Relaxed structures: YMn6Ge6

Films of YMn6Ge6 with (10-11) faces were cut to different thicknesses. Each has the bulk's composition, and bare surfaces. The in-plane lattice was held at the bulk's, and all atoms relaxed.

YMn6Ge6 (P6/mmm), spin-polarized, relaxed in r2SCAN:
{"group": "P6/mmm", "cell": {"a": 5.164, "c": 8.184}, "sites": [["Ge", "2c", "1/3", "2/3", 0], ["Ge", "2d", "1/3", "2/3", 0.5], ["Ge", "2e", 0, 0, 0.3442], ["Mn", "6i", 0, 0.5, 0.2521], ["Y", "1a", 0, 0, 0]]}

YMn6Ge6 (P6/mmm), spin-polarized, relaxed in PBEsol:
{"group": "P6/mmm", "cell": {"a": 5.098, "c": 8.039}, "sites": [["Ge", "2c", "1/3", "2/3", 0], ["Ge", "2d", "1/3", "2/3", 0.5], ["Ge", "2e", 0, 0, 0.3444], ["Mn", "6i", 0, 0.5, 0.2507], ["Y", "1a", 0, 0, 0]]}

The (10-11) surface of YMn6Ge6 (P6/mmm), 3.9 Å film, spin-polarized, relaxed in r2SCAN:
13
Lattice="5.1643 0 0 -2.5821 9.3272 0 0 0 15.6661" pbc="T T F"
Ge 2.582 3.634 5.257
Mn 0 2.918 5.684
Mn -1.268 4.971 6.871
Mn 1.268 4.971 6.871
Ge 0 0.879 7.218
Ge 0 7.052 7.429
Y 2.582 2.162 7.833
Ge 2.582 6.598 8.237
Ge 0 3.444 8.448
Mn -1.314 8.679 8.795
Mn 1.314 8.679 8.795
Mn 0 1.405 9.982
Ge 2.582 0.689 10.409

The (10-11) surface of YMn6Ge6 (P6/mmm), 3.9 Å film, spin-polarized, relaxed in PBEsol:
13
Lattice="5.0984 0 0 -2.5492 9.1717 0 0 0 15.6661" pbc="T T F"
Ge 2.549 3.844 5.513
Mn 0 3.266 6.123
Ge 0 0.893 6.923
Mn 1.333 4.75 7.316
Mn 3.766 4.75 7.316
Ge 0 6.729 7.565
Y 2.549 2.126 7.833
Ge 2.549 6.694 8.101
Mn -1.216 8.673 8.35
Mn 1.216 8.673 8.35
Ge 0 3.358 8.743
Mn 0 0.985 9.544
Ge 2.549 0.407 10.154

The (10-11) surface of YMn6Ge6 (P6/mmm), 7.7 Å film, spin-polarized, relaxed in r2SCAN:
26
Lattice="5.1643 0 0 -2.5821 9.3272 0 0 0 19.5361" pbc="T T F"
Ge 0 1.298 6.241
Mn 0 3.843 6.461
Ge 2.582 4.781 6.48
Mn -1.277 8.519 6.617
Mn 1.277 8.519 6.617
Ge 0 6.341 6.992
Y 2.582 2.083 7.594
Ge 2.582 7.059 8.319
Mn 0 0.247 8.79
Mn -1.278 4.942 8.755
Mn 1.278 4.942 8.755
Ge 0 2.812 9.033
Ge 0 9.06 9.224
Ge 0 6.752 10.312
Ge 2.582 3.672 10.503
Mn 2.582 6.238 10.746
Mn 1.304 1.543 10.781
Mn 3.86 1.543 10.781
Ge 2.582 8.753 11.217
Y 0 4.402 11.942
Ge 2.582 0.144 12.544
Mn -1.277 7.293 12.919
Mn 1.277 7.293 12.919
Ge 0 1.704 13.056
Mn 2.582 2.641 13.075
Ge 2.582 5.187 13.295

The (10-11) surface of YMn6Ge6 (P6/mmm), 7.7 Å film, spin-polarized, relaxed in PBEsol:
26
Lattice="5.0984 0 0 -2.5492 9.1717 0 0 0 19.5361" pbc="T T F"
Ge 0 1.387 6.483
Ge 2.549 4.702 6.67
Mn 0 3.907 6.794
Mn -1.238 8.564 7.002
Mn 1.238 8.564 7.002
Ge 0 6.383 7.088
Y 2.549 2.092 7.724
Ge 2.549 7.033 8.42
Mn -1.246 4.948 8.8
Mn 1.246 4.948 8.8
Mn 0 0.359 8.866
Ge 0 2.823 9.141
Ge 0 8.921 9.253
Ge 0 6.627 10.283
Ge 2.549 3.553 10.395
Mn 1.304 1.428 10.736
Mn 3.795 1.428 10.736
Mn 2.549 6.018 10.67
Ge 2.549 8.515 11.116
Y 0 4.285 11.812
Ge 0 9.165 12.448
Mn -1.238 6.985 12.534
Mn 1.238 6.985 12.534
Mn 2.549 2.47 12.742
Ge 0 1.675 12.866
Ge 2.549 4.99 13.053

The (10-11) surface of YMn6Ge6 (P6/mmm), 11.6 Å film, spin-polarized, relaxed in r2SCAN:
39
Lattice="5.1643 0 0 -2.5821 9.3272 0 0 0 23.4062" pbc="T T F"
Ge 0 1.336 6.217
Mn 0 3.9 6.479
Ge 2.582 4.846 6.487
Mn -1.276 8.572 6.666
Mn 1.276 8.572 6.666
Ge 0 6.41 7.019
Y 2.582 2.123 7.514
Ge 2.582 7.131 8.393
Mn -1.278 5.014 8.734
Mn 1.278 5.014 8.734
Mn 0 0.332 8.787
Ge 0 2.836 9.01
Ge 0 9.09 9.136
Ge 2.582 3.568 10.321
Ge 0 6.805 10.333
Mn 1.292 1.45 10.733
Mn 3.872 1.45 10.733
Mn 2.582 6.129 10.74
Ge 2.582 8.642 11.085
Y 0 4.323 11.703
Ge 2.582 0.004 12.321
Mn 2.582 2.517 12.667
Mn -1.292 7.196 12.674
Mn 1.292 7.196 12.674
Ge 0 1.841 13.073
Ge 2.582 5.079 13.085
Ge 2.582 8.884 14.27
Ge 0 5.811 14.396
Mn 0 8.314 14.62
Mn 1.278 3.632 14.673
Mn 3.886 3.632 14.673
Ge 2.582 1.515 15.013
Y 2.582 6.524 15.892
Ge 0 2.236 16.387
Mn 1.276 0.074 16.74
Mn 3.888 0.074 16.74
Ge 2.582 3.8 16.919
Mn 0 4.746 16.927
Ge 0 7.31 17.189

The (10-11) surface of YMn6Ge6 (P6/mmm), 11.6 Å film, spin-polarized, relaxed in PBEsol:
39
Lattice="5.0984 0 0 -2.5492 9.1717 0 0 0 23.4062" pbc="T T F"
Ge 0 1.384 6.452
Ge 2.549 4.706 6.697
Mn 0 3.915 6.813
Mn -1.243 8.554 6.987
Mn 1.243 8.554 6.987
Ge 0 6.388 7.132
Y 2.549 2.081 7.706
Ge 2.549 7.036 8.442
Mn 0 0.35 8.832
Mn -1.24 4.96 8.823
Mn 1.24 4.96 8.823
Ge 0 2.804 9.103
Ge 0 8.937 9.25
Ge 2.549 3.524 10.374
Ge 0 6.697 10.385
Mn 2.549 5.997 10.716
Mn 1.275 1.432 10.755
Mn 3.824 1.432 10.755
Ge 2.549 8.48 11.052
Y 0 4.251 11.703
Ge 2.549 0.022 12.354
Mn 2.549 2.505 12.69
Mn -1.275 7.07 12.651
Mn 1.275 7.07 12.651
Ge 0 1.805 13.021
Ge 2.549 4.978 13.032
Ge 2.549 8.737 14.156
Ge 0 5.698 14.303
Mn 1.24 3.542 14.583
Mn 3.858 3.542 14.583
Mn 0 8.152 14.574
Ge 2.549 1.466 14.965
Y 2.549 6.421 15.7
Ge 0 2.115 16.274
Mn -1.306 9.12 16.419
Mn 1.306 9.12 16.419
Mn 0 4.588 16.593
Ge 2.549 3.797 16.709
Ge 0 7.119 16.954
